Relaxed structures: CoAgAl2

The amount of Ge in strained CoAgAl2 was varied, by putting it in place of one Al atom in cells of 32, 16 and 8 atoms. In each cell the atoms and the lattice normal to the strained plane relaxed.

CoAgAl2 (P4/mmm), under -2.4% of biaxial strain in the (001) plane (on the ordered crystal's own axes), spin-polarized, relaxed in PBE (CP2K):
{"group": "P4/mmm", "cell": {"a": 2.786, "c": 7.173}, "sites": [["Ag", "1b", 0, 0, 0.5], ["Al", "2h", 0.5, 0.5, 0.2036], ["Co", "1a", 0, 0, 0]]}

Ge substituting for Al in CoAgAl2 (P4/mmm), under -2.4% of biaxial strain in the (001) plane (on the ordered crystal's own axes), 6.25% Ge, spin-polarized, relaxed in PBEsol (VASP):
{"group": "I4mm", "cell": {"a": 7.88, "c": 13.975}, "sites": [["Ag", "8d", 0, 0.2505, 0.9964], ["Ag", "8d", 0, 0.2508, 0.502], ["Al", "2a", 0, 0, 0.3577], ["Al", "2a", 0, 0, 0.6478], ["Al", "2a", 0, 0, 0.8511], ["Al", "4b", 0, 0.5, 0.147], ["Al", "4b", 0, 0.5, 0.3525], ["Al", "8c", 0.2497, 0.2497, 0.8528], ["Al", "8c", 0.2499, 0.2499, 0.6469], ["Co", "8d", 0, 0.2488, 0.251], ["Co", "8d", 0, 0.2506, 0.7493], ["Ge", "2a", 0, 0, 0.1514]]}

Ge substituting for Al in CoAgAl2 (P4/mmm), under -2.4% of biaxial strain in the (001) plane (on the ordered crystal's own axes), 12.5% Ge, spin-polarized, relaxed in PBEsol (VASP):
{"group": "I4mm", "cell": {"a": 5.572, "c": 14.07}, "sites": [["Ag", "8c", 0.2492, 0.2492, 0.5016], ["Al", "2a", 0, 0, 0.1478], ["Al", "2a", 0, 0, 0.3528], ["Al", "2a", 0, 0, 0.6443], ["Al", "4b", 0, 0.5, 0.1475], ["Al", "4b", 0, 0.5, 0.3534], ["Co", "8c", 0.2492, 0.2492, 0.7498], ["Ge", "2a", 0, 0, 0.8478]]}

Ge substituting for Al in CoAgAl2 (P4/mmm), under -2.4% of biaxial strain in the (001) plane (on the ordered crystal's own axes), 25% Ge, spin-polarized, relaxed in PBEsol (VASP):
8
Lattice="-2.7861 2.7861 0 -2.7861 -2.7861 0 0 -2.7861 7.1494" pbc="T T T"
Ge -1.393 -1.393 1.398
Al -4.179 -1.393 1.48
Ag -2.786 -2.786 3.628
Ag -2.786 0 3.628
Al -4.179 -1.393 5.652
Al -1.393 -1.393 5.691
Co -2.786 -2.786 7.135
Co -2.786 0 7.135

Ge substituting for Al in CoAgAl2 (P4/mmm), under -2.4% of biaxial strain in the (001) plane (on the ordered crystal's own axes), 25% Ge, spin-polarized, relaxed in PBE (CP2K):
8
Lattice="-2.7861 2.7861 0 -2.7861 -2.7861 0 0 -2.7861 7.4512" pbc="T T T"
Ge -1.393 -1.393 1.448
Al -4.179 -1.393 1.507
Ag -2.786 -2.786 3.802
Ag -2.786 0 3.802
Al -4.179 -1.393 5.912
Al -1.393 -1.393 5.947
Co -2.786 -2.786 7.42
Co -2.786 0 7.42
